Computed properties of FePd2Zn (I4/mmm)

The starting structure is a calculated one from the Alexandria database (agm002336535).

r2SCAN: meta-GGA DFT (our DFT code), gave the structure
HSE06: hybrid DFT (our DFT code), relaxed for itself
PBEsol: plane-wave DFT (our DFT code), relaxed for itself
PBEsol+SOC: plane-wave DFT (VASP), at the r2SCAN geometry

Computing times, on virtual CPUs of a shared AMD EPYC server
Method | k-points | One run
r2SCAN (our DFT code) | 13×13×13 | 97 s on 1 CPU
r2SCAN (VASP) | 13×13×13 | not given
PBEsol (our DFT code) | 13×13×13 | 55 s on 1 CPU
PBEsol+SOC (VASP) | 13×13×13 | not given
r2SCAN+rVV10 (our DFT code) | 13×13×13 | 55 s on 1 CPU
r2SCAN-L (VASP) | 13×13×13 | not given
HISS (our DFT code) | 11×11×11 | 32 s on 16 CPUs
HSE06 (our DFT code) | 11×11×11 | 34 s on 16 CPUs
PBEsol+DMFT (w2dynamics) | 16×16×16 | not given
One run is the wall time to compute the 4-atom cell from scratch, at fixed geometry with those k-points, plus any analysis of its bands, orbitals and charges, which differs between methods. DMFT's k-points and times are for primitive cells, which can have fewer atoms, and one run covers its bands and all the iterations of its loop.

HSE06 tends to make a metal's bands too wide and its moments too large, so a GGA is often nearer to measurement. The density of states is a broadened average over interpolated bands, and can be 20% or more from the value at the Fermi level itself. Bulk FePd2Zn was computed with parallel spins. At its relaxed geometry under PBEsol, the lower of two antiparallel starts ends about 85 meV per magnetic atom higher, and no other order was tried.

Property | r2SCAN | HSE06 | PBEsol | PBEsol+SOC
Formation energy (eV/atom) | −0.338 | −0.564 | −0.259 | n/a
Spin moment per atom (μB) | 0.94 | 0.92 | 0.88 | 0.88
Volume per atom (Å³) | 13.91 | 14.35 | 13.55 | n/a
Bulk modulus (GPa) | 170 | n/a | 179 | n/a
Density of states at E_F (states/eV per atom) | 0.57 | 0.19 | 0.78 | 0.82
Shear modulus (GPa) | 58 | n/a | 65 | n/a
Debye temperature from elasticity (K) | 337 | n/a | 352 | n/a
Highest phonon at Γ (cm⁻¹) | n/a | 214 | 231 | n/a

It has no band gap in r2SCAN, and the states at the Fermi level are mainly Fe d and Pd d. It has none in HISS or HSE06 either. Dynamical mean-field theory (PBEsol+DMFT in w2dynamics; U = 6.6 eV and J = 0.82 eV on Fe d; U = 5.1 eV and J = 0.7 eV on Pd d) describes the paramagnet at 600 K. Such results depend on U and J. The paramagnet is a metal whose carriers scatter strongly off the large moments of Fe, so no mass enhancement is given. It has unscreened d moments of up to 2.8 μB.

At 0 K, PBEsol finds no imaginary vibration at the zone centre.

{"space_group": "I4/mmm (No. 139)", "abc_angstrom": [4.001, 4.001, 6.954], "angles": [90, 90, 90], "sites": [["Fe", "2a", 0, 0, 0], ["Zn", "2b", 0, 0, 0.5], ["Pd", "4d", 0, 0.5, 0.25]]}